Computed properties of Mo2GeSi3 (Cm)

Mo2GeSi3 was modelled from W2GeSi3 (Cm; itself made from WSi2 by substitution) by replacing W by Mo.

How was it computed?
We optimised the atoms and lattice with plane-wave r2SCAN, keeping the symmetry. For comparison we relaxed it with PBEsol.

Computing times, on virtual CPUs of a shared AMD EPYC server
Method | k-points | One run
r2SCAN | 13×13×7 | 2.4 min on 1 CPU
PBEsol | 13×13×7 | 90 s on 1 CPU
r2SCAN+SOC | 13×13×7 | 2.5 min on 2 CPUs
HSE06 | 11×11×6 | 94 s on 6 CPUs
One run is the wall time to compute the 6-atom cell from scratch, at fixed geometry with those k-points, plus any analysis of its bands, orbitals and charges, which differs between methods.

The plasma energy is the unscreened one, from the bands' slopes on the Fermi surface, which was sampled on a fine grid of its own, and not on the k-mesh. It is not the plasmon's energy, which is shifted by transitions between bands. Among metals that have been measured, Drude fits to optical data mostly come within 10% of such values for simple and noble metals. They are up to about 40% lower for transition metals and their compounds, and lower still for strongly correlated ones. The mean over directions is a root mean square. The resistivity is only the part that phonons cause in a perfect, ordered crystal, by the Boltzmann equation with harmonic phonons and no thermal expansion. In tests, half of 74 compounds measured 1.1 to 2 times r2SCAN's value, or 1.2 to 2.1 times PBEsol's, in part from their defects. A quarter measured more, carbides often several times as much, and a few about a third less than was computed. The mean over directions is the inverse of the mean conductivity, and is near a polycrystal's value.

Where are the atoms?
Monoclinic, Cm (No. 8), with a = 8.542 Å, b = 3.231 Å, c = 6.468 Å, β = 112.2°
Si 2a (0.662, 0, 0.826), 2a (0.337, 0, 0.670), 2a (0.664, 0, 0.338)
Ge 2a (0.334, 0, 0.166)
Mo 2a (0.000, 0, 0.997), 2a (0.002, 0, 0.504)

What is known of its stability?
At 0 K, r2SCAN finds no imaginary vibration in a supercell of 192 atoms.

What does the calculation predict?
Method | Formation energy (eV/atom) | Volume per atom (Å³) | Resistivity from phonons at 300 K (mean over directions), in μΩ cm | Drude plasma energy (mean over directions), in eV
r2SCAN | −0.360 | 13.77 | 17.7 | 2.25
PBEsol | −0.498 | 13.65 | 17.1 | 2.37

It has no band gap in r2SCAN, and the states at the Fermi level are mainly Mo d. It has none in HSE06 either.